Computed properties of Ga2CS (I-42d)

This crystal was derived from Al2CS (I-42d) by replacing Al by Ga.

How was it computed?
VASP relaxed the cell in r2SCAN, with PBE PAW potentials (C, S, Ga_d), a 520 eV cutoff, Gaussian smearing of 0.02 eV. A copy was also relaxed with the hybrid HSE06 (VASP), PBEsol (VASP) and the machine-learned potential SevenNet-l3i5.

Computing times, on virtual CPUs of a shared AMD EPYC server
Method | k-points | One run
r2SCAN (VASP) | 7×7×7 | not given
r2SCAN (GPAW) | 7×7×7 | 2.9 min on 2 CPUs
PBEsol (VASP) | 7×7×7 | not given
TASK (GPAW) | 7×7×7 | 1.7 min on 2 CPUs
MS2 (GPAW) | 7×7×7 | 2.8 min on 2 CPUs
HSE06 (VASP) | 3×3×3 | not given
HSEsol (VASP) | 3×3×3 | not given
SevenNet-l3i5 | n/a | under 1 s on 1 CPU
One run is the wall time to compute the 8-atom cell from scratch, at fixed geometry with those k-points, plus any analysis of its bands, orbitals and charges, which differs between methods. Semilocal runs correct the energies, forces and stresses of HSE06 (VASP) and HSEsol (VASP) for a coarse k-mesh, and a single run's time leaves them out.

The formation energy's elemental references include diamond-cubic C and the S8 molecule. The HSE06 k-mesh is coarse, which can put its gap about 0.05 eV off.

Where are the atoms?
The crystal is tetragonal (I-42d). Its primitive cell in POSCAR format:
Ga2CS
1.0
-2.537 2.537 4.9115
2.537 -2.537 4.9115
2.537 2.537 -4.9115
C Ga S
2 4 2
Direct
0.75 0.25 0.5
0 0 0
0.6987 0.625 0.5737
0.375 0.9487 0.0737
0.0513 0.125 0.4263
0.875 0.3013 0.9263
0.25 0.75 0.5
0.5 0.5 0

Ga has 2 C at 1.98 and 2 S at 2.41 Å.

What is known of its stability?
At 0 K, PBEsol finds no imaginary vibration at the zone centre.

What does the calculation predict?
Property | r2SCAN | HSE06 | PBEsol | SevenNet-l3i5
Band gap (eV) | 2.05 | 2.55 | 1.61 | n/a
Formation energy (eV/atom) | −0.298 | −0.241 | −0.186 | −0.152
Volume per atom (Å³) | 15.81 | 15.81 | 15.66 | 16.18
Mean static permittivity | n/a | n/a | 13.0 | n/a
Bulk modulus (GPa) | 115 | n/a | 112 | 91
Harmonic-mean electron mass (m_e) | 0.350 | 0.338 | 0.346 | n/a
Harmonic-mean hole mass (m_e) | 0.34 | 0.35 | 0.32 | n/a
Mean electronic permittivity | n/a | n/a | 7.96 | n/a

In r2SCAN the gap is direct; the valence edge is mainly C p and S p; the conduction edge is mainly Ga p.